Relaxed structures: Zr2Br5Cl

One point defect at a time was put into Zr2Br5Cl: Cl vacancy; Zr vacancy; Zr interstitial. The perfect cell has 32 atoms. Its lattice was held, and the atoms relaxed.

A neutral Cl vacancy in Zr2Br5Cl (Amm2), 32-atom cell, relaxed in r2SCAN+D3(BJ):
{"group": "Amm2", "cell": {"a": 11.736, "b": 12.472, "c": 13.325}, "sites": [["Br", "4c", 0.1633, 0, 0.6715], ["Br", "4c", 0.1646, 0, 0.1682], ["Br", "4c", 0.3347, 0, 0.4196], ["Br", "4c", 0.3348, 0, 0.9196], ["Br", "4d", 0, 0.2453, 0.5787], ["Br", "4e", 0.5, 0.25, 0.3401], ["Br", "8f", 0.1574, 0.2432, 0.3371], ["Br", "8f", 0.3414, 0.25, 0.0859], ["Cl", "2a", 0, 0, 0.9006], ["Cl", "2b", 0.5, 0, 0.1567], ["Cl", "2b", 0.5, 0, 0.6568], ["Zr", "4d", 0, 0.1293, 0.7493], ["Zr", "4d", 0, 0.1307, 0.2387], ["Zr", "4e", 0.5, 0.1182, 0.5022], ["Zr", "4e", 0.5, 0.1183, 0.002]]}

A neutral Cl vacancy in Zr2Br5Cl (Amm2), 32-atom cell, relaxed in rVV10:
{"group": "Amm2", "cell": {"a": 11.657, "b": 12.495, "c": 13.212}, "sites": [["Br", "4c", 0.1667, 0, 0.668], ["Br", "4c", 0.1695, 0, 0.1663], ["Br", "4c", 0.3323, 0, 0.9172], ["Br", "4c", 0.3325, 0, 0.4167], ["Br", "4d", 0, 0.2476, 0.579], ["Br", "4e", 0.5, 0.2499, 0.8336], ["Br", "8f", 0.1603, 0.244, 0.3399], ["Br", "8f", 0.3364, 0.25, 0.5877], ["Cl", "2a", 0, 0, 0.9069], ["Cl", "2b", 0.5, 0, 0.1574], ["Cl", "2b", 0.5, 0, 0.6575], ["Zr", "4d", 0, 0.1246, 0.2436], ["Zr", "4d", 0, 0.125, 0.7509], ["Zr", "4e", 0.5, 0.1227, 0.5008], ["Zr", "4e", 0.5, 0.1228, 0.0008]]}

A neutral Zr vacancy in Zr2Br5Cl (Amm2), 32-atom cell, relaxed in r2SCAN+D3(BJ):
31
Lattice="-6.2358 0 6.6624 -6.2358 0 -6.6624 0 -11.7363 0" pbc="T T T"
Br -6.211 -9.922 -5.585
Br -6.211 -1.814 -5.585
Br -6.227 -5.868 -5.501
Zr -7.798 -5.868 -3.318
Zr -4.664 -5.868 -3.319
Br -6.232 -7.753 -2.209
Br -6.232 -3.983 -2.209
Br -6.229 0 -2.151
Cl -9.349 -5.868 -1.297
Cl -3.115 -5.868 -1.293
Br -3.152 -9.906 -1.065
Br -9.389 -9.808 -1.105
Br -9.389 -1.928 -1.105
Br -3.152 -1.83 -1.065
Zr -10.522 0 0.016
Zr -5.043 0 0.04
Zr -1.563 0 -0.012
Br -6.185 -9.82 1.17
Br -6.233 -5.868 1.162
Br -6.185 -1.916 1.17
Cl -3.145 0 1.927
Cl -9.423 0 2.083
Br -3.109 -7.763 2.243
Br -3.109 -3.974 2.243
Br -9.351 -7.774 2.255
Br -9.351 -3.963 2.255
Zr -7.8 -5.868 3.337
Zr -4.665 -5.868 3.34
Br -6.236 -7.742 4.462
Br -6.236 -3.994 4.462
Br -6.2 0 4.567

A neutral Zr vacancy in Zr2Br5Cl (Amm2), 32-atom cell, relaxed in rVV10:
31
Lattice="-6.2473 0 6.6062 -6.2473 0 -6.6062 0 -11.6568 0" pbc="T T T"
Br -6.216 -9.817 -5.509
Br -6.237 -5.828 -5.507
Br -6.216 -1.84 -5.509
Zr -7.811 -5.828 -3.294
Zr -4.674 -5.828 -3.292
Br -6.245 -7.743 -2.168
Br -6.245 -3.914 -2.168
Br -6.275 0 -2.173
Cl -9.363 -5.828 -1.244
Cl -3.124 -5.828 -1.236
Br -3.163 -9.801 -1.082
Br -9.375 -9.711 -1.116
Br -9.375 -1.946 -1.116
Br -3.163 -1.856 -1.082
Zr -10.519 0 0.022
Zr -5.074 0 0.04
Zr -1.565 0 -0.014
Br -6.248 -5.828 1.106
Br -6.233 -9.722 1.18
Br -6.233 -1.935 1.18
Cl -3.16 0 1.951
Cl -9.406 0 2.108
Br -9.366 -7.763 2.213
Br -3.117 -7.751 2.196
Br -9.366 -3.894 2.213
Br -3.117 -3.905 2.196
Zr -7.813 -5.828 3.314
Zr -4.674 -5.828 3.313
Br -6.245 -7.731 4.453
Br -6.245 -3.926 4.453
Br -6.202 0 4.484

A neutral Zr interstitial in Zr2Br5Cl (Amm2), 32-atom cell, relaxed in r2SCAN+D3(BJ):
33
Lattice="-6.2358 0 6.6624 -6.2358 0 -6.6624 0 -11.7363 0" pbc="T T T"
Br -6.272 -9.784 -5.563
Br -6.249 -5.841 -5.518
Br -6.382 -2.157 -5.516
Zr -4.711 -1.575 -3.364
Zr -7.747 -5.859 -3.315
Zr -4.769 -5.817 -3.307
Br -6.497 -11.475 -2.468
Br -6.25 -3.771 -2.218
Br -6.219 -7.722 -2.14
Cl -9.354 -5.827 -1.313
Cl -3.135 -5.755 -1.325
Br -3.064 -9.901 -1.19
Br -2.981 -2.067 -1.221
Br -9.368 -9.91 -0.853
Br -9.363 -1.994 -0.909
Zr -4.714 -0.147 -0.343
Zr -7.728 -0.095 0.008
Zr -1.497 -0.011 0.031
Zr -10.918 -0.138 0.389
Br -6.143 -9.98 1.068
Br -6.266 -5.83 1.139
Br -6.148 -1.978 1.054
Cl -3.192 -0.139 1.858
Br -9.386 -7.663 2.224
Br -9.398 -3.83 2.232
Cl -9.174 -11.695 2.349
Br -3.104 -7.761 2.28
Br -3.145 -3.988 2.257
Zr -4.752 -5.884 3.344
Zr -7.724 -5.856 3.364
Br -6.274 -7.775 4.474
Br -6.218 -3.943 4.452
Br -6.071 -0.089 4.641

A neutral Zr interstitial in Zr2Br5Cl (Amm2), 32-atom cell, relaxed in rVV10:
33
Lattice="-6.2473 0 6.6062 -6.2473 0 -6.6062 0 -11.6568 0" pbc="T T T"
Br -6.287 -9.733 -5.45
Br -6.25 -5.752 -5.512
Br -6.406 -2.181 -5.506
Zr -7.818 -5.824 -3.311
Zr -4.683 -5.572 -3.293
Zr -4.691 -1.84 -3.318
Br -6.45 -11.506 -2.416
Br -6.18 -7.62 -2.147
Br -6.364 -3.74 -2.027
Br -3.109 -9.751 -1.188
Cl -9.362 -5.832 -1.24
Cl -3.12 -5.68 -1.235
Br -2.987 -2.177 -1.119
Br -9.388 -1.964 -1.037
Br -9.41 -9.783 -0.925
Zr -4.682 -0.138 -0.266
Zr -1.563 -11.646 -0.012
Zr -7.799 -0.054 0.045
Zr -10.937 -0.139 0.304
Br -6.172 -9.839 1.093
Br -6.258 -5.858 1.103
Br -6.193 -1.963 1.109
Cl -3.178 -0.07 1.935
Br -9.254 -3.747 2.033
Br -3.091 -7.785 2.207
Br -9.442 -7.657 2.227
Br -3.155 -3.894 2.221
Cl -9.238 -0.008 2.335
Zr -4.679 -5.869 3.314
Zr -7.816 -5.817 3.329
Br -6.209 -3.901 4.406
Br -6.284 -7.745 4.467
Br -6.139 -0.043 4.503
